Relaxed structures: Mg2CdZnO4

Films of Mg2CdZnO4 with (11-20) faces were cut to different thicknesses. Each has the bulk's composition, and bare surfaces. Indices refer to the conventional cell of the ordered crystal (P3m1). The in-plane lattice was held at the bulk's, and all atoms relaxed.

The (11-20) surface of Mg2CdZnO4 (P3m1), 4.9 Å film, relaxed in LDA:
24
Lattice="10.6312 0 0 0 5.6783 0 0 0 16.2784" pbc="T T F"
O 6.204 4.623 6.311
Cd 5.222 0.752 6.504
O 3.174 0.972 6.566
O 8.698 0.968 6.586
O 0.607 4.752 6.571
Mg 8.046 4.872 6.612
Mg 2.476 4.903 6.664
Zn 10.51 0.768 6.794
O 6.137 1.81 8.139
O 0.657 1.942 8.139
Mg 2.631 1.972 8.139
Mg 8.071 1.95 8.139
Cd 5.39 3.801 8.139
O 8.651 3.823 8.139
Zn 10.617 3.771 8.139
O 3.182 3.851 8.139
Zn 10.51 0.768 9.484
Mg 2.476 4.903 9.614
O 3.174 0.972 9.713
O 8.698 0.968 9.693
O 0.607 4.752 9.707
Mg 8.046 4.872 9.666
Cd 5.222 0.752 9.774
O 6.204 4.623 9.967

The (11-20) surface of Mg2CdZnO4 (P3m1), 6.6 Å film, relaxed in LDA:
32
Lattice="10.6312 0 0 0 5.6783 0 0 0 17.9176" pbc="T T F"
O 6.233 4.63 6.198
Cd 5.248 0.743 6.515
O 3.194 0.945 6.603
O 8.699 0.947 6.638
O 0.577 4.761 6.571
Mg 8.059 4.856 6.608
Mg 2.44 4.907 6.697
Zn 10.502 0.768 6.928
Cd 5.331 3.794 7.945
O 6.122 1.823 8.138
Mg 8.059 1.943 8.138
Mg 2.624 1.955 8.129
O 3.156 3.835 8.121
O 8.647 3.815 8.133
Zn 10.6 3.763 8.085
O 0.65 1.94 8.213
O 0.65 4.779 9.705
Zn 10.6 0.924 9.833
O 3.156 0.996 9.796
O 8.647 0.976 9.785
O 6.122 4.663 9.779
Mg 2.624 4.794 9.789
Mg 8.059 4.782 9.779
Cd 5.331 0.955 9.972
Zn 10.502 3.607 10.99
Mg 2.44 2.067 11.221
O 0.577 1.922 11.347
Mg 8.059 2.017 11.309
O 3.194 3.784 11.314
O 8.699 3.786 11.279
Cd 5.248 3.582 11.402
O 6.233 1.791 11.719

The (11-20) surface of Mg2CdZnO4 (P3m1), 8.2 Å film, relaxed in LDA:
40
Lattice="10.6312 0 0 0 5.6783 0 0 0 19.5568" pbc="T T F"
O 6.233 4.624 6.182
Cd 5.238 0.739 6.426
O 3.188 0.938 6.599
O 8.703 0.935 6.624
O 0.587 4.745 6.619
Mg 8.055 4.846 6.618
Mg 2.448 4.893 6.714
Zn 10.503 0.755 6.911
O 6.134 1.838 8.024
Cd 5.344 3.816 7.957
Mg 2.605 1.944 8.132
Mg 8.067 1.934 8.129
O 3.161 3.82 8.145
O 8.643 3.808 8.149
O 0.639 1.942 8.2
Zn 10.598 3.776 8.162
O 3.107 0.979 9.778
Cd 5.273 0.965 9.778
O 8.656 0.992 9.778
Zn 10.611 0.956 9.778
O 6.141 4.676 9.778
O 0.595 4.76 9.778
Mg 2.581 4.762 9.778
Mg 8.093 4.774 9.778
O 0.639 1.942 11.357
Mg 2.605 1.944 11.425
Mg 8.067 1.934 11.428
O 3.161 3.82 11.412
O 8.643 3.808 11.407
Zn 10.598 3.776 11.394
O 6.134 1.838 11.533
Cd 5.344 3.816 11.6
Zn 10.503 0.755 12.646
Mg 2.448 4.893 12.842
O 8.703 0.935 12.932
O 0.587 4.745 12.938
Mg 8.055 4.846 12.939
O 3.188 0.938 12.958
Cd 5.238 0.739 13.131
O 6.233 4.624 13.375
